Relaxed structures: TiVMo6

In TiVMo6, every Mo atom was replaced by Nb, Ta or W. Each began in the structure of TiVMo6, and the atoms and the lattice relaxed within its symmetry.

TiVNb6 (P4/mmm), relaxed in PBEsol:
{"group": "P4/mmm", "cell": {"a": 4.556, "c": 6.486}, "sites": [["Nb", "1b", 0, 0, 0.5], ["Nb", "1c", 0.5, 0.5, 0], ["Nb", "4i", 0, 0.5, 0.2569], ["Ti", "1a", 0, 0, 0], ["V", "1d", 0.5, 0.5, 0.5]]}

TiVNb6 (P4/mmm), relaxed in r2SCAN+SOC:
{"group": "P4/mmm", "cell": {"a": 4.597, "c": 6.56}, "sites": [["Nb", "1b", 0, 0, 0.5], ["Nb", "1c", 0.5, 0.5, 0], ["Nb", "4i", 0, 0.5, 0.2583], ["Ti", "1a", 0, 0, 0], ["V", "1d", 0.5, 0.5, 0.5]]}

TiVTa6 (P4/mmm), relaxed in PBEsol:
{"group": "P4/mmm", "cell": {"a": 4.568, "c": 6.501}, "sites": [["Ta", "1b", 0, 0, 0.5], ["Ta", "1c", 0.5, 0.5, 0], ["Ta", "4i", 0, 0.5, 0.2577], ["Ti", "1a", 0, 0, 0], ["V", "1d", 0.5, 0.5, 0.5]]}

TiVTa6 (P4/mmm), relaxed in r2SCAN+SOC:
{"group": "P4/mmm", "cell": {"a": 4.598, "c": 6.566}, "sites": [["Ta", "1b", 0, 0, 0.5], ["Ta", "1c", 0.5, 0.5, 0], ["Ta", "4i", 0, 0.5, 0.259], ["Ti", "1a", 0, 0, 0], ["V", "1d", 0.5, 0.5, 0.5]]}

TiVW6 (P4/mmm), relaxed in PBEsol:
{"group": "P4/mmm", "cell": {"a": 4.413, "c": 6.258}, "sites": [["Ti", "1a", 0, 0, 0], ["V", "1d", 0.5, 0.5, 0.5], ["W", "1b", 0, 0, 0.5], ["W", "1c", 0.5, 0.5, 0], ["W", "4i", 0, 0.5, 0.2531]]}

TiVW6 (P4/mmm), relaxed in r2SCAN+SOC:
{"group": "P4/mmm", "cell": {"a": 4.436, "c": 6.293}, "sites": [["Ti", "1a", 0, 0, 0], ["V", "1d", 0.5, 0.5, 0.5], ["W", "1b", 0, 0, 0.5], ["W", "1c", 0.5, 0.5, 0], ["W", "4i", 0, 0.5, 0.2536]]}

TiVNb6 (P4/mmm), held on the lattice of TiVMo6, relaxed in r2SCAN:
{"group": "P4/mmm", "cell": {"a": 4.419, "c": 6.26}, "sites": [["Nb", "1b", 0, 0, 0.5], ["Nb", "1c", 0.5, 0.5, 0], ["Nb", "4i", 0, 0.5, 0.2556], ["Ti", "1a", 0, 0, 0], ["V", "1d", 0.5, 0.5, 0.5]]}

TiVNb6 (P4/mmm), held on the lattice of TiVMo6, relaxed in PBEsol:
{"group": "P4/mmm", "cell": {"a": 4.389, "c": 6.213}, "sites": [["Nb", "1b", 0, 0, 0.5], ["Nb", "1c", 0.5, 0.5, 0], ["Nb", "4i", 0, 0.5, 0.2548], ["Ti", "1a", 0, 0, 0], ["V", "1d", 0.5, 0.5, 0.5]]}

TiVNb6 (P4/mmm), held on the lattice of TiVMo6, relaxed in r2SCAN+SOC:
{"group": "P4/mmm", "cell": {"a": 4.419, "c": 6.26}, "sites": [["Nb", "1b", 0, 0, 0.5], ["Nb", "1c", 0.5, 0.5, 0], ["Nb", "4i", 0, 0.5, 0.2556], ["Ti", "1a", 0, 0, 0], ["V", "1d", 0.5, 0.5, 0.5]]}
